Relaxed structures: BaPtGe3

In BaPtGe3, a fraction x of the Ba atoms was replaced by Sr. Every composition used one cell of 10 atoms with 2 of these sites, and the atoms and the lattice relaxed.

BaPtGe3 (Fmm2), relaxed in OFR2 (VASP) (doubtful: the k-mesh, or the interpolation on it, may be too coarse):
{"group": "Fmm2", "cell": {"a": 6.44, "b": 6.472, "c": 10.152}, "sites": [["Ba", "4a", 0, 0, 0.9999], ["Ge", "4a", 0, 0, 0.3999], ["Ge", "8b", 0.25, 0.25, 0.2538], ["Pt", "4a", 0, 0, 0.6485]]}

BaPtGe3 (Fmm2), relaxed in HSE06 (our DFT code) (doubtful: the k-mesh, or the interpolation on it, may be too coarse):
{"group": "Fmm2", "cell": {"a": 6.452, "b": 6.491, "c": 10.262}, "sites": [["Ba", "4a", 0, 0, 0.9993], ["Ge", "4a", 0, 0, 0.4008], ["Ge", "8b", 0.25, 0.25, 0.2535], ["Pt", "4a", 0, 0, 0.6487]]}

BaSrPt2Ge6 (Amm2), relaxed in OFR2 (VASP) (doubtful: the k-mesh, or the interpolation on it, may be too coarse):
{"group": "Amm2", "cell": {"a": 6.39, "b": 6.425, "c": 10.08}, "sites": [["Ba", "2b", 0.5, 0, 0.4994], ["Ge", "2a", 0, 0, 0.5987], ["Ge", "2b", 0.5, 0, 0.1008], ["Ge", "8f", 0.2477, 0.2479, 0.7458], ["Pt", "2a", 0, 0, 0.3515], ["Pt", "2b", 0.5, 0, 0.8542], ["Sr", "2a", 0, 0, 0.0008]]}
